Relaxed structures from a DFT study of interstitial Al in BN (F-43m)

They can include metastable forms and reference structures, such as a clean host or a free molecule. Learned potentials proposed many of the starting structures, and made any amorphous part.

A periodic cell (AlB64N64, charge +1), relaxed in HSE06:
129
Lattice="-7.2194 0 7.2194 0 7.2194 7.2194 -7.2194 7.2194 0" pbc="T T T"
N -6.287 6.283 2.379
N -4.431 4.428 2.47
N -8.235 8.231 2.604
N -2.741 2.737 2.704
B -5.364 5.36 2.9
B -3.63 0.02 3.616
B -5.437 1.831 3.614
B -1.847 1.843 3.591
B -7.244 3.632 3.634
B -3.629 3.624 3.583
B -0.025 3.626 3.615
B -1.835 5.433 3.614
Al -7.214 7.21 3.592
B -3.636 7.24 3.634
B -5.419 5.413 4.335
N -4.546 2.749 4.511
N -2.753 4.542 4.511
N -9.945 8.143 4.509
N -8.147 9.941 4.51
N -8.227 6.224 4.631
N -6.229 8.223 4.631
N -6.421 4.485 4.736
N -4.49 6.415 4.735
B -7.239 1.819 5.421
B -3.626 1.83 5.412
B -9.053 3.623 5.429
B -1.834 3.622 5.412
B -0.028 5.43 5.406
B -9.067 7.227 5.445
B -1.824 7.235 5.421
B -3.628 9.049 5.429
B -7.231 9.063 5.445
B -5.436 10.847 5.411
B -5.431 3.578 5.512
B -3.582 5.427 5.512
B -7.318 5.412 5.556
B -5.416 7.314 5.556
N -9.957 6.339 6.324
N -8.145 8.141 6.329
N -11.748 8.151 6.303
N -9.949 9.945 6.321
N -6.343 9.953 6.324
N -8.155 11.744 6.303
N -6.339 2.704 6.352
N -8.173 4.509 6.381
N -4.523 4.518 6.372
N -2.708 6.334 6.351
N -6.355 6.351 6.387
N -4.513 8.168 6.381
B -5.43 1.824 7.221
B -9.048 5.434 7.231
B -1.828 5.426 7.221
B -10.835 7.249 7.191
B -3.628 7.244 7.25
B -9.047 9.043 7.227
B -5.438 9.044 7.231
B -1.828 9.043 7.22
B -7.254 10.831 7.191
B -7.248 3.624 7.25
B -5.439 5.435 7.272
B -7.256 7.252 7.262
B -10.838 10.834 7.255
N -11.716 6.347 8.049
N -6.35 11.712 8.049
N -8.145 2.736 8.114
N -9.919 4.527 8.086
N -6.341 4.527 8.146
N -8.155 6.34 8.144
N -4.53 6.337 8.147
N -9.948 8.142 8.124
N -2.741 8.14 8.114
N -13.557 8.161 8.086
N -6.344 8.151 8.144
N -11.75 9.936 8.139
N -8.146 9.944 8.124
N -4.531 9.915 8.086
N -9.94 11.746 8.139
N -8.165 13.553 8.086
B -10.784 5.433 8.921
B -12.618 7.272 8.896
B -5.438 10.78 8.921
B -7.276 12.614 8.897
B -7.256 1.85 8.999
B -9.041 3.631 9.022
B -5.434 3.623 9.043
B -7.247 5.435 9.043
B -3.627 5.43 9.043
B -9.053 7.245 9.036
B -5.439 7.243 9.044
B -1.854 7.252 8.999
B -10.845 9.038 9.034
B -7.249 9.049 9.036
B -3.635 9.038 9.022
B -9.042 10.841 9.035
N -8.151 4.529 9.934
N -9.97 6.324 9.931
N -6.341 6.337 9.936
N -11.763 8.12 9.931
N -8.149 8.144 9.936
N -4.533 8.147 9.934
N -13.56 9.937 9.937
N -9.945 9.941 9.935
N -6.328 9.966 9.931
N -11.752 11.747 9.935
N -8.124 11.759 9.931
N -9.941 13.556 9.937
B -5.437 5.432 10.835
B -7.244 7.24 10.834
B -9.047 9.043 10.839
B -10.849 10.845 10.837
B -12.629 9.062 10.856
B -9.066 12.625 10.856
N -8.151 6.335 11.73
N -9.951 8.139 11.74
N -6.339 8.147 11.73
N -8.143 9.947 11.74
N -11.735 9.955 11.733
N -13.56 11.747 11.731
N -9.96 11.731 11.734
N -11.751 13.556 11.73
B -5.434 7.243 12.626
B -10.851 12.651 12.631
N -8.147 8.143 13.53
N -9.943 9.939 13.533
N -11.749 11.745 13.521
N -13.56 13.556 13.519
B -7.245 7.241 14.416
B -10.843 10.839 14.418
B -12.651 12.647 14.393

A periodic cell (AlB64N64, net moment 1 μB), relaxed in HSE06:
129
Lattice="-7.2194 0 7.2194 0 7.2194 7.2194 -7.2194 7.2194 0" pbc="T T T"
B -1.813 1.798 0.031
B -3.604 3.606 0.027
B -5.426 5.391 0.037
B -3.605 1.796 1.84
B -5.409 3.599 1.832
B -1.812 3.605 1.837
B -7.21 5.404 1.832
B -3.625 5.398 1.836
B -9.015 7.211 1.831
B -5.425 7.196 1.843
B -7.226 9.016 1.839
N -2.704 2.687 2.749
N -4.505 4.484 2.748
N -6.311 6.303 2.738
N -8.086 8.112 2.711
B -7.229 3.604 3.63
B -9.006 5.4 3.63
B -5.408 5.402 3.636
B -1.813 5.395 3.628
B -10.797 7.219 3.643
B -7.186 7.202 3.627
B -3.603 7.206 3.628
B -8.946 9.012 3.597
B -5.396 9.016 3.627
B -3.618 3.58 3.652
N -4.692 2.738 4.48
N -6.333 4.518 4.534
N -2.703 4.48 4.545
N -8.052 6.277 4.512
N -4.501 6.299 4.533
N -9.714 8.047 4.451
N -6.288 8.109 4.529
N -8.067 9.927 4.525
B -9.028 3.603 5.436
B -5.495 3.644 5.447
B -7.203 5.4 5.439
B -3.602 5.392 5.437
B -8.912 7.145 5.406
B -5.395 7.204 5.439
B -1.813 7.202 5.435
B -7.171 9.014 5.439
B -3.604 9.015 5.437
B -5.397 10.825 5.437
B -8.937 10.861 5.445
B -7.226 12.614 5.437
B -4.3 1.781 5.453
B -10.089 8.841 5.646
N -9.809 6.202 6.224
N -8.114 4.497 6.341
N -4.503 4.482 6.331
N -6.291 6.295 6.343
N -2.705 6.299 6.341
N -12.211 8.131 6.303
N -4.499 8.11 6.341
N -6.288 9.923 6.343
N -8.081 11.745 6.341
N -6.402 2.746 6.353
N -8.038 8.101 6.352
N -9.69 10.018 6.42
Al -10.829 7.344 7.114
B -9.004 5.389 7.226
B -5.4 5.396 7.249
B -3.603 7.206 7.247
B -5.396 9.014 7.249
B -10.786 10.814 7.236
B -9.013 12.624 7.244
B -5.584 1.825 7.282
B -7.253 3.621 7.253
B -7.18 7.199 7.254
B -8.903 9.053 7.315
B -7.184 10.829 7.254
B -7.247 14.42 7.252
N -9.927 4.506 8.145
N -6.314 4.502 8.145
N -8.111 6.309 8.142
N -4.499 6.302 8.148
N -11.725 9.901 8.115
N -9.913 11.724 8.15
N -6.31 11.716 8.15
N -8.137 2.704 8.156
N -11.799 6.25 8.202
N -13.589 8.111 8.182
N -6.291 8.108 8.155
N -2.706 8.111 8.152
N -8.046 9.942 8.181
N -4.502 9.918 8.151
N -8.126 13.522 8.152
N -9.805 8.228 8.252
B -7.215 5.405 9.046
B -12.623 10.821 9.039
B -9.002 7.226 9.065
B -5.402 7.203 9.055
B -10.8 9.038 9.068
B -7.202 9.016 9.055
B -9.004 10.826 9.057
B -10.815 12.623 9.051
N -8.118 4.502 9.948
N -9.927 6.305 9.944
N -6.316 6.304 9.946
N -11.719 8.112 9.944
N -13.519 9.92 9.94
N -6.335 9.919 9.932
N -11.722 11.725 9.943
N -8.115 11.727 9.948
N -8.114 8.109 9.954
N -4.508 8.118 9.965
N -9.922 9.94 9.961
N -9.916 13.526 9.952
B -7.256 7.199 10.83
B -9.027 9.017 10.85
B -5.5 9.005 10.804
B -14.409 10.827 10.845
B -10.819 10.823 10.849
B -12.625 12.63 10.848
N -8.139 6.294 11.746
N -6.407 8.096 11.701
N -8.137 9.923 11.748
N -13.519 11.728 11.749
N -9.923 11.711 11.732
N -9.926 8.111 11.751
N -11.72 9.919 11.751
N -11.732 13.549 11.765
B -5.594 7.164 12.621
B -7.268 9.021 12.65
B -10.803 12.604 12.634
N -8.139 8.11 13.56
N -9.926 9.919 13.56
N -11.721 11.727 13.558
N -13.593 13.486 13.559

A periodic cell (AlB64N64, charge -1), relaxed in HSE06:
129
Lattice="-7.2194 0 7.2194 0 7.2194 7.2194 -7.2194 7.2194 0" pbc="T T T"
B -1.812 1.799 0.031
B -3.604 3.607 0.028
B -5.42 5.399 0.035
B -3.607 1.798 1.839
B -5.411 3.603 1.83
B -1.815 3.604 1.837
B -7.209 5.405 1.834
B -3.624 5.407 1.827
B -9.015 7.212 1.834
B -5.419 7.199 1.837
B -7.225 9.013 1.838
N -2.707 2.693 2.743
N -4.509 4.49 2.743
N -6.312 6.307 2.736
N -8.088 8.114 2.71
B -7.23 3.608 3.627
B -3.621 3.581 3.648
B -9.003 5.409 3.64
B -5.411 5.405 3.633
B -1.815 5.392 3.629
B -10.794 7.225 3.642
B -7.197 7.2 3.636
B -3.603 7.204 3.628
B -8.964 9.011 3.599
B -5.397 9.012 3.629
B -7.194 10.821 3.629
N -9.743 8.057 4.423
N -4.692 2.738 4.466
N -6.333 4.519 4.531
N -2.706 4.483 4.54
N -8.062 6.285 4.519
N -4.501 6.3 4.533
N -6.285 8.109 4.529
N -8.074 9.924 4.527
B -4.275 1.786 5.438
B -9.024 3.606 5.436
B -5.489 3.641 5.442
B -10.8 5.379 5.422
B -7.211 5.408 5.434
B -3.603 5.389 5.434
B -5.398 7.201 5.439
B -1.812 7.2 5.434
B -7.167 9.009 5.447
B -3.603 9.014 5.438
B -5.399 10.824 5.44
B -7.225 12.613 5.439
B -8.985 7.212 5.458
B -8.946 10.859 5.45
B -10.086 8.781 5.734
N -9.814 6.157 6.238
N -6.399 2.748 6.349
N -8.108 4.492 6.342
N -4.502 4.481 6.328
N -6.288 6.291 6.343
N -2.706 6.299 6.34
N -12.228 8.136 6.282
N -4.5 8.109 6.341
N -6.286 9.924 6.344
N -8.079 11.748 6.341
N -8.003 8.104 6.357
N -9.689 10.048 6.425
Al -10.78 7.397 7.07
B -7.248 3.619 7.249
B -9.004 5.381 7.225
B -5.398 5.393 7.243
B -7.174 7.203 7.25
B -3.604 7.205 7.246
B -10.773 10.811 7.23
B -9.011 12.623 7.244
B -5.577 1.819 7.27
B -8.953 9.017 7.271
B -5.399 9.014 7.251
B -7.191 10.823 7.257
B -7.245 14.42 7.25
N -9.925 4.503 8.147
N -6.309 4.5 8.143
N -8.106 6.305 8.145
N -4.499 6.3 8.147
N -11.718 9.896 8.112
N -4.503 9.919 8.149
N -6.309 11.72 8.149
N -8.136 2.703 8.154
N -11.791 6.264 8.19
N -13.588 8.112 8.178
N -6.289 8.107 8.158
N -2.707 8.111 8.15
N -8.049 9.937 8.183
N -9.91 11.728 8.152
N -8.126 13.523 8.152
N -9.802 8.217 8.304
B -7.213 5.402 9.046
B -12.618 10.815 9.036
B -9.001 7.226 9.077
B -5.402 7.206 9.054
B -10.793 9.031 9.078
B -7.206 9.019 9.051
B -8.999 10.82 9.053
B -10.81 12.623 9.051
N -8.118 4.499 9.948
N -9.925 6.301 9.949
N -6.313 6.302 9.945
N -13.519 9.918 9.94
N -6.336 9.923 9.93
N -11.721 11.723 9.942
N -8.115 11.729 9.948
N -9.916 13.526 9.949
N -11.721 8.112 9.951
N -8.107 8.107 9.961
N -4.511 8.117 9.958
N -9.92 9.942 9.968
B -7.252 7.199 10.83
B -9.023 9.017 10.848
B -5.501 9.008 10.798
B -10.817 10.823 10.849
B -12.623 12.629 10.85
N -8.138 6.293 11.746
N -6.407 8.097 11.696
N -8.136 9.923 11.748
N -13.521 11.726 11.749
N -9.923 11.707 11.731
N -9.924 8.111 11.752
N -11.719 9.918 11.753
N -11.732 13.547 11.763
B -5.595 7.166 12.62
B -7.264 9.021 12.647
N -8.139 8.11 13.558
N -9.925 9.919 13.559
N -11.723 11.721 13.558
N -13.594 13.486 13.557

A periodic cell (AlB64N64, charge +3), relaxed in DD-RSH-CAM:
129
Lattice="-7.2194 0 7.2194 0 7.2194 7.2194 -7.2194 7.2194 0" pbc="T T T"
N -6.238 6.234 2.577
N -8.256 8.252 2.584
N -2.75 2.746 2.696
N -4.507 4.503 2.677
B -5.401 5.396 3.427
B -1.858 1.854 3.581
B -3.623 3.619 3.592
Al -7.256 7.252 3.585
N -4.529 2.707 4.5
N -6.307 4.55 4.531
N -2.712 4.525 4.5
N -4.554 6.303 4.531
N -9.949 8.137 4.503
N -8.141 9.945 4.503
N -8.261 6.235 4.601
N -6.239 8.257 4.601
B -3.624 1.8 5.412
B -5.432 3.476 5.408
B -1.805 3.621 5.412
B -7.411 5.399 5.442
B -5.442 5.438 5.394
B -3.481 5.428 5.408
B -9.095 7.227 5.441
B -5.403 7.408 5.442
B -7.231 9.09 5.441
N -6.34 2.706 6.31
N -8.162 4.504 6.332
N -4.562 4.558 6.277
N -9.969 6.334 6.327
N -6.309 6.304 6.285
N -2.71 6.336 6.31
N -11.751 8.136 6.307
N -8.141 8.137 6.311
N -4.508 8.158 6.332
N -9.949 9.945 6.309
N -6.338 9.965 6.327
N -8.139 11.746 6.307
B -5.429 1.8 7.216
B -7.248 3.621 7.217
B -9.069 5.435 7.225
B -1.804 5.425 7.216
B -10.851 7.233 7.21
B -3.626 7.244 7.217
B -9.046 9.042 7.225
B -5.44 9.066 7.225
B -7.237 10.847 7.21
B -7.296 7.292 7.267
B -10.795 10.791 7.265
B -5.434 5.43 7.359
N -8.142 2.746 8.089
N -9.948 4.533 8.111
N -6.339 4.526 8.129
N -11.732 6.333 8.09
N -8.142 6.337 8.112
N -4.53 6.335 8.129
N -13.556 8.137 8.109
N -9.946 8.14 8.113
N -6.341 8.138 8.112
N -2.75 8.138 8.089
N -11.749 9.944 8.11
N -8.145 9.942 8.113
N -4.537 9.944 8.11
N -9.948 11.745 8.11
N -6.337 11.728 8.09
N -8.141 13.551 8.109
B -7.26 1.854 8.983
B -9.048 3.636 9.011
B -5.428 3.62 9.037
B -10.836 5.434 8.991
B -7.246 5.438 9.036
B -3.625 5.424 9.037
B -12.62 7.226 8.965
B -9.046 7.248 9.018
B -5.442 7.242 9.036
B -1.858 7.256 8.983
B -10.838 9.041 9.017
B -7.252 9.042 9.018
B -3.64 9.044 9.011
B -9.045 10.833 9.017
B -5.439 10.832 8.991
B -7.23 12.616 8.966
N -8.143 4.533 9.915
N -9.948 6.336 9.918
N -6.34 6.335 9.919
N -11.749 8.135 9.919
N -8.143 8.139 9.917
N -4.537 8.139 9.915
N -13.556 9.945 9.918
N -9.946 9.942 9.915
N -6.339 9.944 9.918
N -11.752 11.748 9.919
N -8.14 11.745 9.919
N -9.949 13.552 9.917
B -7.236 3.633 10.825
B -9.024 5.437 10.815
B -5.436 5.432 10.828
B -7.238 7.234 10.823
B -3.637 7.232 10.825
B -10.796 7.29 10.767
B -9.044 9.04 10.81
B -5.441 9.02 10.814
B -12.62 9.091 10.831
B -10.851 10.848 10.823
B -7.294 10.792 10.767
B -9.095 12.616 10.831
N -8.139 6.335 11.719
N -9.948 8.137 11.719
N -6.339 8.135 11.719
N -8.141 9.944 11.719
N -11.733 9.965 11.721
N -13.556 11.75 11.722
N -9.969 11.729 11.721
N -11.754 13.552 11.722
B -7.233 5.432 12.625
B -9.024 7.241 12.619
B -5.436 7.229 12.625
B -7.246 9.02 12.619
B -10.837 9.065 12.622
B -9.069 10.833 12.622
B -12.652 10.859 12.629
B -10.863 12.648 12.629
N -8.144 8.14 13.522
N -9.948 9.944 13.521
N -11.753 11.749 13.525
N -13.555 13.551 13.524
B -7.236 7.231 14.423
B -9.049 9.045 14.421
B -10.854 10.85 14.425
B -12.651 12.648 14.417

A periodic cell (AlB64N64, charge +2, net moment 1 μB), relaxed in DD-RSH-CAM:
129
Lattice="-7.2194 0 7.2194 0 7.2194 7.2194 -7.2194 7.2194 0" pbc="T T T"
N -6.292 6.288 2.438
N -4.448 4.444 2.545
N -8.244 8.24 2.596
N -2.745 2.741 2.709
B -5.381 5.377 2.882
B -3.631 0.017 3.616
B -1.851 1.847 3.593
B -3.611 3.606 3.615
B -0.021 3.628 3.616
B -1.822 5.432 3.614
Al -7.248 7.244 3.61
B -5.418 5.414 4.42
N -4.539 2.735 4.516
N -2.739 4.535 4.516
N -9.945 8.14 4.511
N -8.144 9.941 4.511
N -8.234 6.223 4.628
N -6.227 8.231 4.628
N -6.408 4.476 4.678
N -4.481 6.404 4.678
B -3.621 1.818 5.42
B -1.822 3.617 5.42
B -0.024 5.428 5.408
B -9.074 7.228 5.449
B -1.819 7.235 5.418
B -7.232 9.07 5.449
B -5.436 10.851 5.413
B -5.412 3.552 5.508
B -7.334 5.425 5.544
B -3.556 5.408 5.508
B -5.43 7.33 5.544
N -6.338 2.706 6.344
N -9.96 6.338 6.329
N -2.71 6.334 6.344
N -11.748 8.146 6.308
N -8.144 8.139 6.326
N -9.946 9.941 6.321
N -6.342 9.956 6.329
N -8.15 11.743 6.308
N -8.166 4.508 6.37
N -4.521 4.517 6.357
N -6.352 6.347 6.366
N -4.513 8.162 6.37
B -5.427 1.822 7.222
B -7.246 3.626 7.247
B -9.049 5.436 7.232
B -1.826 5.423 7.222
B -10.836 7.249 7.197
B -3.63 7.242 7.247
B -9.046 9.041 7.226
B -5.441 9.046 7.232
B -1.829 9.045 7.218
B -7.253 10.832 7.198
B -5.437 5.433 7.269
B -7.257 7.253 7.256
B -10.833 10.829 7.252
N -8.145 2.741 8.111
N -9.929 4.529 8.098
N -6.339 4.528 8.14
N -11.722 6.347 8.068
N -8.151 6.339 8.137
N -4.532 6.335 8.14
N -9.946 8.142 8.123
N -6.343 8.147 8.137
N -2.745 8.141 8.111
N -13.558 8.157 8.093
N -11.748 9.938 8.133
N -8.146 9.942 8.123
N -4.533 9.925 8.098
N -9.942 11.744 8.134
N -6.351 11.718 8.068
N -8.162 13.554 8.093
B -10.775 5.453 8.934
B -12.61 7.289 8.909
B -5.457 10.771 8.934
B -7.293 12.606 8.909
B -7.259 1.857 8.998
B -9.04 3.633 9.025
B -5.432 3.626 9.04
B -7.243 5.436 9.04
B -3.63 5.428 9.04
B -9.043 7.247 9.029
B -5.44 7.239 9.04
B -1.861 7.255 8.998
B -10.84 9.045 9.027
B -7.252 9.039 9.029
B -3.638 9.036 9.025
B -9.049 10.836 9.028
N -8.148 4.531 9.932
N -9.959 6.329 9.927
N -6.34 6.335 9.934
N -11.758 8.128 9.927
N -8.146 8.142 9.932
N -4.534 8.143 9.932
N -13.559 9.941 9.934
N -9.945 9.941 9.93
N -6.333 9.954 9.928
N -11.752 11.748 9.933
N -8.132 11.754 9.928
N -9.945 13.554 9.934
B -5.436 5.432 10.834
B -7.241 7.237 10.832
B -10.829 7.261 10.823
B -9.046 9.042 10.832
B -5.436 9.036 10.833
B -10.851 10.847 10.835
B -7.265 10.825 10.823
B -12.626 9.074 10.854
B -9.078 12.622 10.854
N -8.147 6.334 11.73
N -9.949 8.139 11.735
N -6.338 8.143 11.73
N -8.143 9.945 11.735
N -11.735 9.959 11.733
N -13.559 11.748 11.731
N -9.963 11.731 11.733
N -11.752 13.555 11.731
B -5.432 7.239 12.628
B -7.239 9.034 12.637
B -10.846 9.053 12.643
B -9.057 10.842 12.643
B -10.855 12.652 12.633
N -8.146 8.142 13.53
N -9.946 9.941 13.533
N -11.752 11.748 13.527
N -13.559 13.555 13.524
B -7.243 7.239 14.417
B -10.848 10.844 14.42
B -12.653 12.649 14.398

A periodic cell (AlB64N64, charge +1), relaxed in DD-RSH-CAM:
129
Lattice="-7.2194 0 7.2194 0 7.2194 7.2194 -7.2194 7.2194 0" pbc="T T T"
N -6.287 6.283 2.379
N -4.433 4.429 2.468
N -8.234 8.23 2.604
N -2.741 2.737 2.704
B -5.364 5.36 2.898
B -3.63 0.02 3.616
B -5.437 1.831 3.614
B -1.848 1.844 3.591
B -7.244 3.632 3.634
B -3.629 3.625 3.582
B -0.024 3.626 3.616
B -1.835 5.433 3.614
Al -7.214 7.21 3.592
B -3.636 7.24 3.634
B -5.419 5.413 4.335
N -4.546 2.749 4.511
N -2.753 4.542 4.511
N -9.945 8.143 4.509
N -8.147 9.941 4.51
N -8.225 6.225 4.63
N -6.229 8.221 4.63
N -6.419 4.487 4.738
N -4.491 6.414 4.737
B -7.239 1.819 5.422
B -3.626 1.83 5.413
B -9.053 3.624 5.429
B -1.834 3.622 5.413
B -0.028 5.429 5.406
B -9.067 7.227 5.445
B -1.823 7.235 5.422
B -3.628 9.049 5.429
B -7.231 9.062 5.445
B -5.436 10.847 5.411
B -5.432 3.577 5.513
B -3.582 5.428 5.513
B -7.319 5.411 5.557
B -5.415 7.314 5.556
N -9.956 6.339 6.324
N -8.145 8.14 6.329
N -11.748 8.151 6.303
N -9.949 9.945 6.321
N -6.344 9.953 6.324
N -8.155 11.744 6.303
N -6.338 2.704 6.352
N -8.172 4.51 6.381
N -4.522 4.518 6.373
N -2.708 6.334 6.352
N -6.355 6.351 6.388
N -4.514 8.168 6.381
B -5.431 1.824 7.221
B -9.048 5.433 7.231
B -1.828 5.427 7.221
B -10.835 7.249 7.191
B -9.047 9.043 7.227
B -5.437 9.043 7.231
B -1.828 9.043 7.22
B -7.253 10.831 7.191
B -7.249 3.624 7.25
B -5.439 5.435 7.272
B -3.628 7.245 7.25
B -7.256 7.252 7.262
B -10.838 10.834 7.255
N -11.716 6.347 8.049
N -6.351 11.712 8.048
N -8.144 2.736 8.114
N -9.918 4.527 8.085
N -6.341 4.527 8.147
N -8.155 6.34 8.144
N -4.531 6.337 8.147
N -9.948 8.142 8.124
N -2.741 8.14 8.114
N -13.557 8.16 8.086
N -6.344 8.151 8.144
N -11.75 9.936 8.139
N -8.146 9.944 8.124
N -4.532 9.914 8.085
N -9.94 11.746 8.139
N -8.164 13.553 8.086
B -10.784 5.433 8.919
B -12.619 7.271 8.896
B -5.437 10.78 8.92
B -7.275 12.615 8.896
B -7.257 1.85 8.999
B -9.041 3.631 9.022
B -5.434 3.623 9.043
B -7.247 5.435 9.044
B -3.627 5.43 9.043
B -9.053 7.245 9.036
B -5.439 7.243 9.044
B -1.854 7.253 8.999
B -10.845 9.038 9.034
B -7.249 9.049 9.036
B -3.635 9.038 9.022
B -9.042 10.84 9.034
N -8.151 4.529 9.934
N -9.97 6.324 9.93
N -6.341 6.337 9.936
N -11.763 8.119 9.931
N -8.149 8.144 9.936
N -4.533 8.147 9.934
N -13.56 9.937 9.937
N -9.945 9.941 9.935
N -6.327 9.966 9.93
N -11.752 11.747 9.936
N -8.123 11.759 9.931
N -9.941 13.556 9.937
B -5.437 5.432 10.835
B -7.244 7.24 10.834
B -9.047 9.043 10.839
B -10.849 10.845 10.838
B -12.629 9.062 10.857
B -9.066 12.625 10.857
N -8.151 6.335 11.73
N -9.951 8.138 11.74
N -6.339 8.147 11.73
N -8.142 9.947 11.741
N -11.735 9.955 11.733
N -13.56 11.747 11.73
N -9.959 11.731 11.733
N -11.751 13.556 11.73
B -5.434 7.243 12.626
B -10.851 12.651 12.631
N -8.147 8.143 13.53
N -9.943 9.939 13.532
N -11.749 11.745 13.521
N -13.56 13.556 13.519
B -7.245 7.241 14.416
B -10.843 10.839 14.417
B -12.651 12.647 14.392

A periodic cell (AlB64N64, net moment 1 μB), relaxed in DD-RSH-CAM:
129
Lattice="-7.2194 0 7.2194 0 7.2194 7.2194 -7.2194 7.2194 0" pbc="T T T"
B -1.813 1.798 0.031
B -3.604 3.606 0.027
B -5.426 5.391 0.038
B -3.605 1.796 1.841
B -5.409 3.599 1.832
B -1.812 3.604 1.837
B -7.21 5.404 1.832
B -3.625 5.398 1.836
B -9.015 7.211 1.831
B -5.426 7.196 1.844
B -7.225 9.015 1.838
N -2.703 2.687 2.749
N -4.506 4.484 2.748
N -6.311 6.304 2.738
N -8.085 8.113 2.71
B -7.23 3.604 3.63
B -9.006 5.399 3.63
B -5.408 5.402 3.636
B -1.812 5.395 3.629
B -10.797 7.219 3.643
B -7.186 7.201 3.627
B -3.603 7.206 3.629
B -8.945 9.01 3.598
B -5.396 9.015 3.627
B -3.618 3.58 3.652
N -4.696 2.738 4.48
N -6.334 4.518 4.534
N -2.703 4.48 4.545
N -8.052 6.277 4.512
N -4.501 6.299 4.533
N -9.712 8.047 4.452
N -6.287 8.109 4.529
N -8.067 9.927 4.525
B -9.028 3.603 5.436
B -5.496 3.645 5.447
B -7.203 5.4 5.438
B -3.603 5.392 5.437
B -8.911 7.144 5.405
B -5.395 7.204 5.439
B -1.813 7.201 5.435
B -7.17 9.014 5.44
B -3.604 9.015 5.438
B -5.397 10.825 5.437
B -8.936 10.861 5.447
B -7.226 12.615 5.438
B -4.303 1.783 5.451
B -10.09 8.845 5.642
N -9.81 6.204 6.225
N -8.114 4.497 6.341
N -4.503 4.482 6.33
N -6.291 6.295 6.342
N -2.705 6.299 6.341
N -12.208 8.132 6.302
N -4.499 8.11 6.341
N -6.288 9.922 6.343
N -8.08 11.745 6.34
N -6.402 2.746 6.354
N -8.038 8.101 6.353
N -9.687 10.016 6.42
Al -10.828 7.343 7.115
B -9.003 5.389 7.225
B -5.401 5.396 7.249
B -3.603 7.206 7.247
B -5.396 9.014 7.249
B -10.785 10.814 7.236
B -9.012 12.624 7.244
B -5.584 1.824 7.28
B -7.253 3.621 7.252
B -7.18 7.2 7.254
B -8.902 9.054 7.316
B -7.184 10.829 7.254
B -7.248 14.42 7.252
N -9.927 4.506 8.145
N -6.314 4.502 8.145
N -8.111 6.309 8.142
N -4.499 6.302 8.148
N -11.725 9.9 8.114
N -9.912 11.724 8.149
N -6.31 11.716 8.149
N -8.137 2.704 8.156
N -11.799 6.251 8.202
N -13.589 8.112 8.181
N -6.291 8.108 8.155
N -2.707 8.111 8.152
N -8.046 9.941 8.181
N -4.502 9.918 8.151
N -8.126 13.522 8.152
N -9.806 8.228 8.25
B -7.215 5.405 9.046
B -12.623 10.821 9.039
B -9.002 7.227 9.066
B -5.402 7.203 9.055
B -10.799 9.038 9.069
B -7.202 9.017 9.055
B -9.003 10.826 9.057
B -10.815 12.623 9.051
N -8.118 4.502 9.948
N -9.927 6.305 9.944
N -6.316 6.304 9.946
N -11.719 8.112 9.944
N -13.519 9.92 9.94
N -6.336 9.919 9.932
N -11.722 11.725 9.943
N -8.115 11.726 9.948
N -8.114 8.109 9.954
N -4.508 8.118 9.965
N -9.922 9.94 9.961
N -9.915 13.527 9.952
B -7.256 7.199 10.83
B -5.502 9.005 10.803
B -14.409 10.827 10.845
B -10.819 10.823 10.849
B -12.625 12.63 10.848
B -9.028 9.017 10.85
N -8.139 6.294 11.746
N -6.407 8.096 11.701
N -8.138 9.923 11.748
N -13.519 11.728 11.749
N -9.923 11.711 11.732
N -9.926 8.111 11.751
N -11.72 9.919 11.751
N -11.732 13.549 11.766
B -5.595 7.166 12.623
B -7.268 9.021 12.65
B -10.802 12.604 12.634
N -8.139 8.11 13.56
N -9.926 9.919 13.56
N -11.721 11.727 13.558
N -13.592 13.487 13.558
